Computed properties of PbMg4Te3Se2 (C2/m)

This crystal was modelled from PbCd4S3Se2 (C2/m; itself made from CdS by substitution) by replacing Cd by Mg, then replacing S by Te.

PBEsol: plane-wave DFT, gave the structure
HSE06: hybrid DFT, at the PBEsol geometry
PET-OMAD-S: machine-learned potential, relaxed for itself
r2SCAN: meta-GGA DFT, relaxed for itself

Computing times, on virtual CPUs of a shared Intel Xeon server
Method | k-points | One run
PBEsol | 7×7×7 | 3.5 min on 1 CPU
r2SCAN | 7×7×7 | 97 s on 2 CPUs
HSE06 | 4×4×4 | 98 s on 2 CPUs
PET-OMAD-S | n/a | under 1 s on 1 CPU
One run is the wall time to compute the 10-atom cell from scratch, at fixed geometry with those k-points, plus any analysis of its bands, orbitals and charges, which differs between methods.

Spin-orbit coupling is left out of the properties listed below, though the crystal holds Pb and Te.

The crystal is monoclinic (C2/m). Its primitive cell in extended XYZ format, in Å:
10
Lattice="0 -4.1322 0 -6.8979 2.0661 0.0382 -1.8314 2.0661 -8.781" pbc="T T T"
Te -2.259 0 -5.375
Te 0 0 0
Te -6.471 0 -3.367
Se -5.592 2.066 -7.159
Se -3.137 -2.066 -1.584
Mg -1.488 0 -2.503
Mg -7.241 0 -6.239
Mg -3.8 0 -7.903
Mg -4.929 0 -0.84
Pb -4.365 2.066 -4.371

At 0 K, PBEsol finds no imaginary vibration at the zone centre.

Band gap (eV): PBEsol gives 1.03, HSE06 gives 1.59, r2SCAN gives 1.50
Formation energy (eV/atom): PBEsol gives −0.853, PET-OMAD-S gives −0.854, r2SCAN gives −1.006
Volume per atom (Å³): PBEsol gives 25.06, PET-OMAD-S gives 24.95, r2SCAN gives 25.69
Bulk modulus (GPa): PBEsol gives 53, PET-OMAD-S gives 50
Harmonic-mean hole mass (m_e): r2SCAN gives 0.43
Shear modulus (GPa): PBEsol gives 31, PET-OMAD-S gives 31

In PBEsol the gap is indirect; the valence edge is mainly Te p; the conduction edge is mainly Mg s. The hybrid DD-r2SCANH in a DFT program has no result, as it needs a permittivity, and no sound one was reached.